Computed properties of Ti2CrCN2 (P3m1)

Ti2CrCN2 was modelled from Ti2HfCN2 (P3m1; itself made from TiN by substitution) by replacing Hf by Cr.

The geometry is from PBE (VASP, 520 eV cutoff) under symmetry constraints. Values from the machine-learned potential MACE-MPA-0 follow a separate relaxation.

Computing times, on virtual CPUs of a shared server
Method | k-points | One run
PBE (VASP) | 14×14×5 | 2.9 min on 2 CPUs
MACE-MPA-0 | n/a | under 1 s on 1 CPU
One run is the wall time to compute the 6-atom cell from scratch, at fixed geometry with those k-points, plus any analysis of its bands, orbitals and charges, which differs between methods.

The formation energy's elemental references include diamond-cubic C. The plasma energy is the unscreened one, from the bands' slopes on the Fermi surface, which was sampled on a fine grid of its own, and not on the k-mesh. It is not the plasmon's energy, which is shifted by transitions between bands. Among metals that have been measured, Drude fits to optical data mostly come within 10% of such values for simple and noble metals. They are up to about 40% lower for transition metals and their compounds, and lower still for strongly correlated ones. The mean over directions is a root mean square. The spins were started parallel, and another order may lie lower.

data_Ti2CrCN2
_symmetry_space_group_name_H-M 'P3m1'
_symmetry_Int_Tables_number 156
_cell_length_a 3.015
_cell_length_b 3.015
_cell_length_c 7.214
_cell_angle_alpha 90
_cell_angle_beta 90
_cell_angle_gamma 120
loop_
_atom_site_label
_atom_site_fract_x
_atom_site_fract_y
_atom_site_fract_z
C1 0 0 0.4876
N1 0.3333 0.6667 0.1631
N2 0.6667 0.3333 0.8364
Ti1 0 0 0.0091
Ti2 0.3333 0.6667 0.6593
Cr1 0.6667 0.3333 0.3444

Property | PBE | MACE-MPA-0
Formation energy (eV/atom) | −1.083 | −1.148
Spin moment per atom (μB) | 0.33 | n/a
Volume per atom (Å³) | 9.47 | 9.10
Drude plasma energy (mean over directions), in eV | 3.88 | n/a

It has no band gap in PBE, and the states at the Fermi level are mainly Cr d and Ti d.

At 0 K, MACE-MPA-0 finds no imaginary vibration in a supercell of 24 atoms.